Relaxed structures: HfZr2NbN4

The amount of C in HfZr2NbN4 was varied, by putting it in place of one N atom (next to 3 Hf and 3 Zr) in cells of 32 and 8 atoms. In each cell the atoms and the lattice relaxed.

HfZr2NbN4 (R-3m), relaxed in SG4 (VASP):
{"group": "R-3m", "cell": {"a": 3.177, "c": 31.025}, "sites": [["Hf", "3a", 0, 0, 0], ["N", "6c", 0, 0, 0.1269], ["N", "6c", 0, 0, 0.3743], ["Nb", "3b", 0, 0, 0.5], ["Zr", "6c", 0, 0, 0.2484]]}

HfZr2NbN4 (R-3m), relaxed in rVV10 (VASP):
{"group": "R-3m", "cell": {"a": 3.245, "c": 31.625}, "sites": [["Hf", "3a", 0, 0, 0], ["N", "6c", 0, 0, 0.1256], ["N", "6c", 0, 0, 0.3742], ["Nb", "3b", 0, 0, 0.5], ["Zr", "6c", 0, 0, 0.2485]]}

HfZr2NbN4 (R-3m), relaxed in r2SCAN+SOC (our DFT code):
{"group": "R-3m", "cell": {"a": 3.206, "c": 31.251}, "sites": [["Hf", "3a", 0, 0, 0], ["N", "6c", 0, 0, 0.1265], ["N", "6c", 0, 0, 0.3743], ["Nb", "3b", 0, 0, 0.5], ["Zr", "6c", 0, 0, 0.2482]]}

HfZr2NbN4 (R-3m), relaxed in HSE06 (our DFT code):
{"group": "R-3m", "cell": {"a": 3.187, "c": 31.173}, "sites": [["Hf", "3a", 0, 0, 0], ["N", "6c", 0, 0, 0.1266], ["N", "6c", 0, 0, 0.3747], ["Nb", "3b", 0, 0, 0.5], ["Zr", "6c", 0, 0, 0.2481]]}

C substituting for N (next to 3 Hf and 3 Zr) in HfZr2NbN4 (R-3m), 6.25% C, relaxed in r2SCAN (our DFT code):
{"group": "R3m", "cell": {"a": 6.422, "c": 31.356}, "sites": [["C", "3a", 0, 0, 0.8745], ["Hf", "3a", 0, 0, 0.5004], ["Hf", "9b", 0.0044, 0.5022, 0.5002], ["N", "3a", 0, 0, 0.1249], ["N", "3a", 0, 0, 0.3724], ["N", "3a", 0, 0, 0.6235], ["N", "9b", 0.0018, 0.5009, 0.8741], ["N", "9b", 0.0052, 0.5026, 0.1252], ["N", "9b", 0.1706, 0.3412, 0.7077], ["N", "9b", 0.1709, 0.3419, 0.9611], ["Nb", "3a", 0, 0, 0.9968], ["Nb", "9b", 0.1797, 0.3593, 0.3346], ["Zr", "3a", 0, 0, 0.2525], ["Zr", "3a", 0, 0, 0.7489], ["Zr", "9b", 0.1668, 0.3336, 0.0813], ["Zr", "9b", 0.1698, 0.3396, 0.5844]]}

C substituting for N (next to 3 Hf and 3 Zr) in HfZr2NbN4 (R-3m), 6.25% C, relaxed in PBEsol (our DFT code):
{"group": "R3m", "cell": {"a": 6.373, "c": 31.155}, "sites": [["C", "3a", 0, 0, 0.3749], ["Hf", "3a", 0, 0, 0.0002], ["Hf", "9b", 0.0028, 0.5014, 0.0001], ["N", "3a", 0, 0, 0.1247], ["N", "3a", 0, 0, 0.6248], ["N", "3a", 0, 0, 0.8716], ["N", "9b", 0.0012, 0.5006, 0.3745], ["N", "9b", 0.0033, 0.5017, 0.625], ["N", "9b", 0.1688, 0.3376, 0.2074], ["N", "9b", 0.1695, 0.3389, 0.4611], ["Nb", "3a", 0, 0, 0.4984], ["Nb", "9b", 0.1763, 0.3526, 0.8342], ["Zr", "3a", 0, 0, 0.2489], ["Zr", "3a", 0, 0, 0.752], ["Zr", "9b", 0.1668, 0.3336, 0.5813], ["Zr", "9b", 0.1683, 0.3365, 0.0846]]}

C substituting for N (next to 3 Hf and 3 Zr) in HfZr2NbN4 (R-3m), 6.25% C, relaxed in SG4 (VASP):
{"group": "R3m", "cell": {"a": 6.363, "c": 31.118}, "sites": [["C", "3a", 0, 0, 0.1251], ["Hf", "3a", 0, 0, 0.4998], ["Hf", "9b", 0.1679, 0.3358, 0.8333], ["N", "3a", 0, 0, 0.3751], ["N", "3a", 0, 0, 0.6285], ["N", "3a", 0, 0, 0.875], ["N", "9b", 0.0042, 0.5021, 0.6261], ["N", "9b", 0.0055, 0.5027, 0.3721], ["N", "9b", 0.1672, 0.3344, 0.4591], ["N", "9b", 0.1683, 0.3366, 0.2081], ["Nb", "3a", 0, 0, 0.0015], ["Nb", "9b", 0.0184, 0.5092, 0.9992], ["Zr", "3a", 0, 0, 0.251], ["Zr", "3a", 0, 0, 0.7481], ["Zr", "9b", 0.0004, 0.5002, 0.252], ["Zr", "9b", 0.0029, 0.5015, 0.7488]]}

C substituting for N (next to 3 Hf and 3 Zr) in HfZr2NbN4 (R-3m), 6.25% C, relaxed in r2SCAN+SOC (our DFT code):
{"group": "R3m", "cell": {"a": 6.421, "c": 31.351}, "sites": [["C", "3a", 0, 0, 0.3745], ["Hf", "3a", 0, 0, 0.0004], ["Hf", "9b", 0.0045, 0.5022, 0.0002], ["N", "3a", 0, 0, 0.1235], ["N", "3a", 0, 0, 0.625], ["N", "3a", 0, 0, 0.8724], ["N", "9b", 0.0018, 0.5009, 0.3741], ["N", "9b", 0.0053, 0.5027, 0.6253], ["N", "9b", 0.1706, 0.3413, 0.2078], ["N", "9b", 0.171, 0.3419, 0.4611], ["Nb", "3a", 0, 0, 0.4968], ["Nb", "9b", 0.1797, 0.3594, 0.8346], ["Zr", "3a", 0, 0, 0.2489], ["Zr", "3a", 0, 0, 0.7525], ["Zr", "9b", 0.1668, 0.3336, 0.5813], ["Zr", "9b", 0.1698, 0.3397, 0.0844]]}

C substituting for N (next to 3 Hf and 3 Zr) in HfZr2NbN4 (R-3m), 6.25% C, relaxed in HSE06 (our DFT code):
{"group": "R3m", "cell": {"a": 6.395, "c": 31.193}, "sites": [["C", "3a", 0, 0, 0.125], ["Hf", "3a", 0, 0, 0.4996], ["Hf", "9b", 0.1689, 0.3379, 0.8332], ["N", "3a", 0, 0, 0.3766], ["N", "3a", 0, 0, 0.6277], ["N", "3a", 0, 0, 0.8756], ["N", "9b", 0.0053, 0.5027, 0.6256], ["N", "9b", 0.0088, 0.5044, 0.3722], ["N", "9b", 0.1676, 0.3353, 0.4588], ["N", "9b", 0.1697, 0.3393, 0.2085], ["Nb", "3a", 0, 0, 0.0027], ["Nb", "9b", 0.0266, 0.5133, 0.999], ["Zr", "3a", 0, 0, 0.2508], ["Zr", "3a", 0, 0, 0.7474], ["Zr", "9b", 0.0063, 0.5031, 0.7486], ["Zr", "9b", 0.1667, 0.3334, 0.5858]]}

C substituting for N (next to 3 Hf and 3 Zr) in HfZr2NbN4 (R-3m), 25% C, relaxed in r2SCAN (our DFT code):
8
Lattice="1.6146 2.7966 0 -1.6146 2.7966 0 0 -1.8644 10.4797" pbc="T T T"
N 0 1.864 1.353
Zr 0 3.729 2.711
N 0 0 3.971
Nb 0 1.864 5.193
N 0 3.729 6.454
Zr 0 0 7.832
C 0 1.864 9.182
Hf 0 3.729 10.463

C substituting for N (next to 3 Hf and 3 Zr) in HfZr2NbN4 (R-3m), 25% C, relaxed in PBEsol (our DFT code):
8
Lattice="1.6028 2.7761 0 -1.6028 2.7761 0 0 -1.8508 10.4066" pbc="T T T"
N 0 1.851 1.343
Zr 0 3.702 2.686
N 0 0 3.953
Nb 0 1.851 5.164
N 0 3.702 6.406
Zr 0 0 7.771
C 0 1.851 9.112
Hf 0 3.702 10.396

C substituting for N (next to 3 Hf and 3 Zr) in HfZr2NbN4 (R-3m), 25% C, relaxed in SG4 (VASP):
8
Lattice="1.6011 2.7732 0 -1.6011 2.7732 0 0 -1.8488 10.3917" pbc="T T T"
N 0 1.849 1.335
Zr 0 3.698 2.681
N 0 0 3.951
Nb 0 1.849 5.158
N 0 3.698 6.394
Zr 0 0 7.76
C 0 1.849 9.1
Hf 0 3.698 10.384

C substituting for N (next to 3 Hf and 3 Zr) in HfZr2NbN4 (R-3m), 25% C, relaxed in rVV10 (VASP):
8
Lattice="1.6329 2.8283 0 -1.6329 2.8283 0 0 -1.8855 10.5969" pbc="T T T"
N 0 1.886 1.361
Zr 0 3.771 2.73
N 0 0 3.989
Nb 0 1.886 5.258
N 0 3.771 6.554
Zr 0 0 7.928
C 0 1.886 9.287
Hf 0 3.771 10.58

C substituting for N (next to 3 Hf and 3 Zr) in HfZr2NbN4 (R-3m), 25% C, relaxed in r2SCAN+SOC (our DFT code):
8
Lattice="1.6143 2.796 0 -1.6143 2.796 0 0 -1.864 10.4791" pbc="T T T"
N 0 1.864 1.352
Zr 0 3.728 2.71
N 0 0 3.971
Nb 0 1.864 5.193
N 0 3.728 6.453
Zr 0 0 7.832
C 0 1.864 9.183
Hf 0 3.728 10.463

C substituting for N (next to 3 Hf and 3 Zr) in HfZr2NbN4 (R-3m), 25% C, relaxed in HSE06 (our DFT code):
8
Lattice="1.6076 2.7845 0 -1.6076 2.7845 0 0 -1.8563 10.4297" pbc="T T T"
N 0 1.856 1.356
Zr 0 3.713 2.707
N 0 0 3.953
Nb 0 1.856 5.167
N 0 3.713 6.423
Zr 0 0 7.786
C 0 1.856 9.127
Hf 0 3.713 10.414
